Relaxed structures: Cr3Rh4

Films of Cr3Rh4 were cut with (001) or (100) faces. Each has the bulk's composition, and bare surfaces. Indices refer to the conventional cell of the ordered crystal (C2/m). On the cubic axes of the simpler crystal in which Cr and Rh aren't told apart, (001) is of the type {210} and (100) is of the type {310}. The in-plane lattice was held at the bulk's, and all atoms relaxed.

Cr3Rh4 (C2/m), relaxed in r2SCAN:
{"group": "C2/m", "cell": {"a": 8.373, "b": 3.657, "c": 5.921, "beta": 97.62}, "sites": [["Cr", "2a", 0, 0, 0], ["Cr", "4i", 0.2079, 0.5, 0.1466], ["Rh", "4i", 0.0777, 0.5, 0.7421], ["Rh", "4i", 0.1432, 0, 0.4151]]}

The (001) surface of Cr3Rh4 (C2/m), 11.6 Å film, relaxed in r2SCAN:
14
Lattice="3.6575 0 0 -1.8288 4.1864 0 0 0 23.6584" pbc="T T F"
Rh 0 1.619 6.526
Rh 0 4.059 7.446
Cr 1.829 2.337 7.984
Cr 0 0.845 8.866
Cr 0 3.341 9.775
Rh 1.829 1.649 10.412
Rh 1.829 4.108 11.338
Rh 0 2.456 12.32
Rh 1.829 0.728 13.247
Cr 1.829 3.223 13.884
Cr 0 1.532 14.792
Cr 1.829 0.04 15.675
Rh 1.829 2.505 16.212
Rh 0 0.758 17.132

The (001) surface of Cr3Rh4 (C2/m), 11.6 Å film, relaxed in PBEsol:
14
Lattice="3.655 0 0 -1.8275 4.162 0 0 0 23.6584" pbc="T T F"
Rh 0 1.621 6.583
Rh 0 4.052 7.467
Cr 1.828 2.348 8.032
Cr 0 0.819 8.895
Cr 0 3.315 9.786
Rh 1.828 1.634 10.437
Rh 1.828 4.084 11.35
Rh 0 2.441 12.308
Rh 1.828 0.73 13.221
Cr 1.828 3.21 13.873
Cr 0 1.544 14.763
Cr 1.828 0.016 15.627
Rh 1.828 2.473 16.191
Rh 0 0.742 17.075

The (100) surface of Cr3Rh4 (C2/m), 8.2 Å film, spin-polarized, relaxed in r2SCAN (doubtful):
14
Lattice="3.6575 0 0 0 5.9199 0 0 0 20.5731" pbc="T T F"
Cr 0 4.684 6.323
Rh 1.829 3.118 6.973
Rh 0 1.145 7.495
Cr 1.829 5.372 8.246
Rh 0 3.724 8.829
Rh 1.829 1.788 9.316
Cr 0 0.144 9.96
Cr 1.829 4.087 10.613
Rh 0 2.442 11.257
Rh 1.829 0.506 11.744
Cr 0 4.779 12.327
Rh 1.829 3.085 13.078
Rh 0 1.113 13.6
Cr 1.829 5.466 14.25

The (100) surface of Cr3Rh4 (C2/m), 8.2 Å film, spin-polarized, relaxed in PBEsol (doubtful):
14
Lattice="3.655 0 0 0 5.8706 0 0 0 20.5731" pbc="T T F"
Cr 0 4.73 6.705
Rh 1.828 3.147 7.013
Rh 0 1.115 7.571
Cr 1.828 5.33 8.298
Rh 0 3.692 8.894
Rh 1.828 1.754 9.352
Cr 0 0.105 9.946
Cr 1.828 4.09 10.627
Rh 0 2.441 11.221
Rh 1.828 0.503 11.68
Cr 0 4.736 12.275
Rh 1.828 3.08 13.002
Rh 0 1.048 13.561
Cr 1.828 5.336 13.868
